Relaxed structures from a DFT study of Y on In's site in InP (F-43m)

They can include metastable forms and reference structures, such as a clean host or a free molecule. Learned potentials proposed many of the starting structures, and made any amorphous part.

A periodic cell (In26P27Y), relaxed in r2SCAN+rVV10:
54
Lattice="-8.8286 0 8.8286 0 8.8286 8.8286 -8.8286 8.8286 0" pbc="T T T"
In -5.889 2.963 2.94
In -2.974 0.019 2.97
In -8.838 5.856 2.986
P -4.413 4.424 4.415
P -7.36 7.365 4.411
P -10.303 10.308 4.417
In -5.857 0.02 5.854
In -8.824 2.953 5.889
In -2.94 2.961 5.886
In -11.77 5.895 5.889
In -5.886 5.904 5.88
In -8.833 8.837 5.885
In -5.889 11.777 5.888
P -7.353 4.429 7.352
P -10.3 7.362 7.359
P -4.414 7.364 7.356
P -13.238 10.31 7.353
P -7.36 10.303 7.359
P -10.297 13.255 7.357
In -11.769 2.954 8.835
In -5.883 2.961 8.82
In -14.669 5.857 8.823
In -8.828 5.895 8.828
In -2.988 5.859 8.828
In -11.774 8.84 8.826
In -5.885 8.839 8.828
In -8.829 11.783 8.827
Y -8.81 17.525 8.848
P -10.304 4.429 10.304
P -13.244 7.365 10.3
P -7.357 7.365 10.298
P -10.297 10.303 10.298
P -4.42 10.31 10.304
P -16.147 10.362 10.338
P -13.26 13.227 10.306
P -7.36 13.256 10.297
P -10.419 16.083 10.411
In -8.836 2.962 11.775
In -11.774 5.905 11.774
In -5.89 5.896 11.766
In -8.826 8.84 11.772
In -14.7 8.853 11.785
In -11.769 11.778 11.767
P -10.299 7.366 13.245
P -13.238 10.314 13.247
P -7.353 10.31 13.239
P -16.177 13.228 13.227
P -13.243 16.182 13.243
P -10.308 13.222 13.266
In -8.825 5.861 14.671
In -11.777 8.853 14.709
P -16.07 16.084 16.071
P -10.32 10.341 16.169
P -13.221 13.222 16.18

A periodic cell (In26P27Y, charge +2), relaxed in r2SCAN+rVV10:
54
Lattice="-8.8286 0 8.8286 0 8.8286 8.8286 -8.8286 8.8286 0" pbc="T T T"
In -2.669 2.772 0.203
Y -8.116 7.913 0.703
P -7.519 7.442 4.239
P -10.366 10.363 4.346
P -4.478 4.509 4.35
In -3.245 8.587 5.587
In -5.961 6.025 5.738
In -3.021 3.001 5.802
In -0.051 5.836 5.826
In -8.923 8.909 5.832
In -11.724 5.79 5.934
In -5.919 11.79 5.923
In -8.637 2.766 6.163
P -7.342 4.61 7.314
P -10.335 7.403 7.326
P -7.402 10.302 7.327
P -13.308 10.363 7.282
P -10.358 13.236 7.297
P -4.472 7.383 7.368
P -9.295 1.398 8.375
In -5.844 3.13 8.71
In -11.83 8.911 8.735
In -2.999 5.834 8.779
In -8.829 6.025 8.829
In -5.924 8.906 8.832
In -8.881 11.787 8.776
P -16.54 10.681 9.938
P -13.426 7.448 10.137
P -7.415 13.284 10.241
P -10.344 4.615 10.319
P -7.332 7.41 10.326
P -10.332 10.302 10.254
P -4.413 10.278 10.332
P -13.257 13.244 10.323
P -10.475 15.97 10.446
In -11.924 6.03 11.694
In -8.827 8.905 11.734
In -14.801 8.977 11.693
In -11.736 11.789 11.737
In -5.92 11.819 11.74
In -8.938 3.132 11.809
In -5.881 5.924 11.775
In -11.824 17.608 11.819
In -9.001 14.478 11.916
P -10.295 7.385 13.184
P -7.329 10.278 13.246
P -13.335 10.368 13.151
P -16.159 13.246 13.232
P -13.186 16.09 13.295
P -10.275 12.965 13.468
In -14.664 17.608 14.654
P -16.035 15.968 16.003
P -13.015 12.963 16.215
In -14.568 14.478 17.483

A periodic cell (In63P64Y), relaxed in r2SCAN+rVV10:
128
Lattice="-11.7714 0 11.7714 0 11.7714 11.7714 -11.7714 11.7714 0" pbc="T T T"
In -2.959 2.956 0.002
In -5.881 5.877 0.005
In -5.888 2.943 2.946
In -8.829 5.887 2.943
In -2.944 5.889 2.945
In -5.885 8.829 2.941
In -8.804 11.773 2.968
In -11.771 14.731 2.963
P -4.416 4.417 4.415
P -7.359 7.359 4.413
P -10.303 10.296 4.414
P -13.248 13.241 4.415
In -8.826 2.943 5.884
In -2.947 2.943 5.886
In -11.768 5.877 5.891
In -5.887 5.891 5.885
In -0.004 5.879 5.883
In -14.716 8.823 5.895
In -8.831 8.829 5.885
In -11.775 11.77 5.885
In -5.884 11.762 5.888
In -8.831 14.708 5.889
P -7.356 4.417 7.355
P -10.302 7.355 7.356
P -4.414 7.359 7.357
P -13.243 10.299 7.359
P -7.359 10.296 7.358
P -16.188 13.241 7.354
P -10.304 13.239 7.358
P -13.247 16.184 7.356
In -5.885 2.944 8.824
In -11.771 2.956 8.813
In -14.71 5.88 8.833
In -8.828 5.889 8.827
In -2.944 5.887 8.827
In -17.648 8.823 8.827
In -11.772 8.827 8.828
In -5.888 8.828 8.829
In -14.716 11.771 8.827
In -8.83 11.77 8.829
In -2.962 11.771 8.809
In -11.774 14.713 8.827
In -5.886 14.707 8.833
In -8.826 17.642 8.827
P -10.297 4.415 10.298
P -13.241 7.355 10.302
P -7.356 7.355 10.301
P -16.184 10.299 10.3
P -10.301 10.297 10.3
P -4.416 10.295 10.302
P -19.127 13.242 10.294
P -13.244 13.24 10.299
P -7.36 13.238 10.303
P -16.186 16.184 10.296
P -10.303 16.181 10.301
P -13.244 19.127 10.298
In -11.771 5.883 11.772
In -5.889 5.879 11.767
In -14.714 8.827 11.771
In -8.829 8.827 11.771
In -17.658 11.77 11.768
In -11.772 11.77 11.771
In -5.886 11.769 11.774
In -20.58 14.731 11.772
In -14.715 14.714 11.769
In -8.829 14.714 11.773
In -11.772 17.656 11.771
In -14.749 20.563 11.777
Y -11.765 23.499 11.778
P -13.245 4.415 13.247
P -16.186 7.355 13.242
P -10.301 7.355 13.242
P -19.128 10.297 13.241
P -13.242 10.298 13.242
P -7.359 10.298 13.243
P -16.184 13.239 13.239
P -10.3 13.24 13.243
P -4.417 13.241 13.249
P -19.118 16.19 13.246
P -13.242 16.181 13.241
P -7.358 16.183 13.246
P -10.3 19.127 13.243
P -22.006 13.303 13.308
P -16.205 19.104 13.255
P -13.329 21.979 13.328
In -8.832 5.882 14.711
In -11.771 8.827 14.715
In -5.894 8.823 14.716
In -14.714 11.77 14.713
In -8.827 11.771 14.716
In -17.654 14.708 14.712
In -11.77 14.714 14.714
In -14.717 17.642 14.716
In -11.78 20.561 14.75
In -14.745 23.534 14.744
P -13.241 7.355 16.187
P -16.184 10.297 16.185
P -10.3 10.299 16.185
P -19.114 13.243 16.201
P -13.239 13.239 16.184
P -7.355 13.24 16.188
P -22.068 16.191 16.196
P -16.186 16.173 16.189
P -10.297 16.183 16.185
P -19.129 19.115 16.185
P -13.255 19.103 16.206
P -16.201 22.056 16.201
In -8.826 8.823 17.649
In -14.713 8.829 17.656
In -11.768 11.77 17.658
In -14.711 14.707 17.657
In -17.657 17.648 17.658
In -17.657 23.54 17.657
P -13.24 10.296 19.128
P -16.196 13.241 19.118
P -10.294 13.241 19.127
P -19.125 16.173 19.128
P -13.244 16.187 19.122
P -22.059 19.104 19.11
P -16.183 19.115 19.131
P -19.113 22.056 19.113
In -23.535 20.563 20.565
In -20.569 23.534 20.57
P -13.3 13.295 22.015
P -21.984 21.98 21.986
P -16.193 16.188 22.072
P -19.108 19.103 22.06
In -20.564 20.562 23.536

A periodic cell (In26P27Y), relaxed in HSE06:
54
Lattice="-8.8286 0 8.8286 0 8.8286 8.8286 -8.8286 8.8286 0" pbc="T T T"
In -5.889 2.958 2.941
In -2.968 0.014 2.965
In -8.838 5.863 2.979
P -4.414 4.426 4.413
P -7.359 7.366 4.409
P -10.302 10.308 4.412
In -5.863 0.014 5.861
In -8.83 2.949 5.893
In -2.943 2.957 5.885
In -11.77 5.89 5.888
In -5.888 5.903 5.884
In -8.832 8.84 5.882
P -7.356 4.423 7.355
P -10.301 7.362 7.356
P -4.412 7.366 7.356
P -13.243 10.309 7.355
P -7.358 10.304 7.357
P -10.299 13.254 7.357
In -11.764 2.95 8.83
In -5.887 2.956 8.825
In -14.677 5.863 8.822
In -8.83 5.894 8.828
In -2.98 5.866 8.829
In -11.774 8.84 8.825
In -5.885 8.839 8.83
In -8.829 11.782 8.827
Y -8.812 17.543 8.845
P -10.301 4.423 10.303
P -13.247 7.366 10.3
P -7.356 7.362 10.301
P -16.154 10.35 10.328
P -10.299 10.305 10.299
P -4.414 10.309 10.302
P -13.255 13.229 10.301
P -7.359 13.255 10.299
P -10.399 16.1 10.393
In -8.83 2.956 11.77
In -11.771 5.904 11.77
In -5.888 5.891 11.768
In -8.826 8.84 11.772
In -14.705 8.855 11.781
In -11.772 11.777 11.771
P -10.298 7.366 13.246
P -13.238 10.305 13.248
P -7.355 10.309 13.245
P -16.184 13.23 13.23
P -13.242 16.184 13.244
P -10.301 13.225 13.261
In -8.824 5.867 14.679
In -11.772 8.853 14.714
In -14.715 11.777 14.714
P -16.089 16.101 16.09
P -10.314 10.331 16.175
P -13.225 13.224 16.186

A periodic cell (In26P27Y, charge +2), relaxed in HSE06:
54
Lattice="-8.8286 0 8.8286 0 8.8286 8.8286 -8.8286 8.8286 0" pbc="T T T"
In -2.697 2.834 0.182
Y -8.239 8.038 0.584
P -7.51 7.413 4.277
P -4.464 4.483 4.366
P -10.351 10.347 4.356
In -3.261 8.563 5.569
In -3.006 2.977 5.821
In -0.043 5.822 5.828
In -5.933 6.002 5.764
In -8.906 8.899 5.848
In -5.92 11.781 5.916
In -8.649 2.832 6.133
P -7.328 4.615 7.323
P -10.332 7.395 7.326
P -13.3 10.347 7.303
P -7.396 10.305 7.334
P -10.348 13.228 7.31
P -4.462 7.382 7.376
P -9.339 1.48 8.325
In -5.852 3.11 8.717
In -2.999 5.822 8.788
In -8.825 6.028 8.834
In -11.81 8.9 8.75
In -5.914 8.91 8.835
In -8.868 11.788 8.79
P -16.575 10.693 9.906
P -13.385 7.416 10.145
P -10.337 4.617 10.331
P -7.33 7.418 10.328
P -10.324 10.304 10.261
P -4.393 10.293 10.319
P -13.265 13.235 10.323
P -7.395 13.26 10.261
P -10.484 15.964 10.448
In -11.899 6.003 11.723
In -14.772 8.855 11.716
In -8.824 8.909 11.743
In -11.741 11.78 11.738
In -8.938 3.11 11.801
In -5.882 5.918 11.776
In -5.908 11.794 11.75
In -11.818 17.62 11.81
In -8.971 14.493 11.891
P -13.346 10.347 13.14
P -10.285 7.382 13.194
P -16.164 13.235 13.221
P -7.339 10.292 13.264
P -13.2 16.116 13.283
P -10.284 12.997 13.444
In -11.739 14.639 14.746
In -14.674 17.62 14.664
P -16.034 15.961 15.997
P -13.04 12.996 16.202
In -14.595 14.493 17.513

A periodic cell (In26P27Y), relaxed in DD-RSH-CAM:
54
Lattice="-8.8286 0 8.8286 0 8.8286 8.8286 -8.8286 8.8286 0" pbc="T T T"
In -5.889 2.958 2.94
In -2.966 0.015 2.963
In -8.838 5.864 2.978
P -4.414 4.426 4.413
P -7.359 7.367 4.407
P -10.302 10.309 4.412
In -5.865 0.015 5.863
In -8.831 2.946 5.896
In -2.942 2.957 5.885
In -11.77 5.89 5.888
In -5.888 5.903 5.884
In -8.832 8.839 5.882
P -7.356 4.423 7.355
P -10.301 7.362 7.356
P -4.412 7.367 7.356
P -13.243 10.309 7.355
P -7.358 10.304 7.357
P -10.298 13.256 7.358
In -11.761 2.947 8.829
In -5.889 2.954 8.825
In -14.678 5.864 8.821
In -8.829 5.894 8.828
In -2.979 5.868 8.829
In -11.774 8.839 8.826
In -5.884 8.839 8.83
In -8.829 11.782 8.827
Y -8.811 17.539 8.846
P -10.301 4.423 10.303
P -13.248 7.367 10.3
P -7.356 7.362 10.301
P -16.163 10.342 10.32
P -10.299 10.305 10.299
P -4.414 10.31 10.302
P -13.256 13.228 10.3
P -7.36 13.257 10.298
P -10.393 16.105 10.387
In -8.83 2.953 11.767
In -11.771 5.905 11.77
In -5.888 5.891 11.768
In -8.826 8.84 11.772
In -14.708 8.856 11.778
In -11.771 11.777 11.771
P -10.299 7.367 13.247
P -13.238 10.304 13.248
P -7.356 10.31 13.244
P -16.185 13.229 13.229
P -13.242 16.186 13.244
P -10.3 13.224 13.262
In -8.824 5.869 14.68
In -11.769 8.855 14.716
In -14.715 11.777 14.714
P -16.095 16.107 16.096
P -10.305 10.323 16.184
P -13.224 13.223 16.187

A periodic cell (In26P27Y, charge +2), relaxed in DD-RSH-CAM:
54
Lattice="-8.8286 0 8.8286 0 8.8286 8.8286 -8.8286 8.8286 0" pbc="T T T"
In -2.662 2.782 0.192
Y -8.156 7.955 0.666
P -7.515 7.433 4.247
P -10.361 10.357 4.348
P -4.476 4.502 4.353
In -3.253 8.581 5.577
In -5.954 6.02 5.747
In -3.018 2.992 5.806
In -0.046 5.833 5.83
In -8.916 8.902 5.834
In -5.921 11.789 5.927
In -8.644 2.778 6.169
P -7.341 4.611 7.315
P -10.336 7.4 7.323
P -7.406 10.302 7.331
P -13.306 10.357 7.29
P -10.356 13.234 7.301
P -4.467 7.384 7.372
P -9.309 1.39 8.359
In -5.854 3.117 8.713
In -11.825 8.903 8.74
In -2.996 5.832 8.785
In -8.829 6.026 8.829
In -5.918 8.911 8.833
In -8.874 11.794 8.783
P -16.556 10.673 9.923
P -13.417 7.438 10.14
P -7.409 13.294 10.247
P -10.343 4.615 10.32
P -7.333 7.418 10.325
P -10.327 10.302 10.251
P -4.402 10.291 10.324
P -13.261 13.238 10.323
P -10.464 15.978 10.435
In -11.917 6.023 11.702
In -14.796 8.941 11.696
In -8.826 8.91 11.74
In -11.731 11.788 11.737
In -5.921 11.815 11.739
In -8.938 3.118 11.799
In -5.881 5.922 11.776
In -11.818 17.614 11.81
In -8.997 14.485 11.912
P -13.341 10.371 13.146
P -10.29 7.384 13.189
P -16.162 13.24 13.225
P -7.336 10.291 13.256
P -13.189 16.103 13.292
P -10.269 12.967 13.47
In -14.674 17.613 14.661
In -11.729 14.621 14.756
P -16.046 15.976 16.015
P -13.013 12.966 16.217
In -14.573 14.484 17.487
